Crystal record: Nb3GeN (Cmcm)

This crystal was derived from V3GeN (Cmcm) by replacing V by Nb.

Method
We optimised the atoms and lattice with plane-wave PBEsol in VASP, keeping the symmetry. For comparison we relaxed it with the machine-learned potential PET-OMat-S.

Computing times, on virtual CPUs of a shared Intel Xeon server
Method | k-points | One run
PBEsol (VASP) | 11×11×4 | 2.9 min on 6 CPUs
r2SCAN (VASP) | 11×11×4 | 5.5 min on 6 CPUs
HSE06 (VASP) | 6×6×2 | 33 min on 16 CPUs
PET-OMat-S | n/a | under 1 s on 1 CPU
One run is the wall time to compute the 10-atom cell from scratch, at fixed geometry with those k-points, plus any analysis of its bands, orbitals and charges, which differs between methods.

The density of states is a broadened average over interpolated bands, and can be 20% or more from the value at the Fermi level itself.

Structure
data_Nb3GeN
_symmetry_space_group_name_H-M 'Cmcm'
_symmetry_Int_Tables_number 63
_cell_length_a 3.307
_cell_length_b 10.449
_cell_length_c 8.211
_cell_angle_alpha 90
_cell_angle_beta 90
_cell_angle_gamma 90
loop_
_atom_site_label
_atom_site_fract_x
_atom_site_fract_y
_atom_site_fract_z
N1 0 0 0
Nb1 0 0.0514 0.75
Nb2 0 0.6322 0.0475
Ge1 0 0.2524 0.25

Stability
At 0 K, PET-OMat-S finds no imaginary vibration in a supercell of 80 atoms.

Properties
Method | Formation energy (eV/atom) | Volume per atom (Å³) | Bulk modulus (GPa) | Density of states at E_F (states/eV per atom)
PBEsol | −0.883 | 14.19 | n/a | 0.49
PET-OMat-S | −0.739 | 14.81 | 201 | n/a

It has no band gap in PBEsol, and the states at the Fermi level are mainly Nb d.